Crystal record: Ba2Sr2Cu (P4/mmm)

The starting structure is a calculated one from the Alexandria database (agm005942303).

The geometry is from r2SCAN (our DFT code, 500 eV cutoff) under symmetry constraints. Values from PBEsol (our DFT code) follow a separate relaxation.

Computing times, on virtual CPUs of a shared AMD EPYC server
Method | k-points | One run
r2SCAN (our DFT code) | 6×6×6 | 63 s on 1 CPU
PBEsol (our DFT code) | 6×6×6 | 38 s on 1 CPU
rSCAN (GPAW) | 6×6×6 | not given
rMS-RPBEl (VASP) | 6×6×6 | not given
HSE06 (our DFT code) | 5×5×5 | 38 s on 4 CPUs
One run is the wall time to compute the 5-atom cell from scratch, at fixed geometry with those k-points, plus any analysis of its bands, orbitals and charges, which differs between methods.

The plasma energy is the unscreened one, from the bands' slopes on the Fermi surface, which was sampled on a fine grid of its own, and not on the k-mesh. It is not the plasmon's energy, which is shifted by transitions between bands. Among metals that have been measured, Drude fits to optical data mostly come within 10% of such values for simple and noble metals. They are up to about 40% lower for transition metals and their compounds, and lower still for strongly correlated ones. The mean over directions is a root mean square. The resistivity is only the part that phonons cause in a perfect, ordered crystal, by the Boltzmann equation with harmonic phonons and no thermal expansion. In tests, half of 74 compounds measured 1.1 to 2 times r2SCAN's value, or 1.2 to 2.1 times PBEsol's, in part from their defects. A quarter measured more, carbides often several times as much, and a few about a third less than was computed. The mean over directions is the inverse of the mean conductivity, and is near a polycrystal's value.

data_Ba2Sr2Cu
_symmetry_space_group_name_H-M 'P4/mmm'
_symmetry_Int_Tables_number 123
_cell_length_a 6.271
_cell_length_b 6.271
_cell_length_c 6.407
_cell_angle_alpha 90
_cell_angle_beta 90
_cell_angle_gamma 90
loop_
_atom_site_label
_atom_site_fract_x
_atom_site_fract_y
_atom_site_fract_z
Cu1 0 0 0.5
Sr1 0 0.5 0.5
Ba1 0 0 0
Ba2 0.5 0.5 0

At 0 K, r2SCAN finds no imaginary vibration in a supercell of 40 atoms. In r2SCAN it is unstable against its elements.

Method | Formation energy (eV/atom) | Volume per atom (Å³) | Resistivity from phonons at 300 K (mean over directions), in μΩ cm | Drude plasma energy (mean over directions), in eV
r2SCAN | 0.021 | 50.40 | 52.9 | 2.42
PBEsol | 0.032 | 46.86 | 58.7 | 2.32

It has no band gap in r2SCAN. It has none in HSE06 either. Local-orbital AM05 in the program SIESTA disagrees on the formation energy, giving 0.158 eV/atom.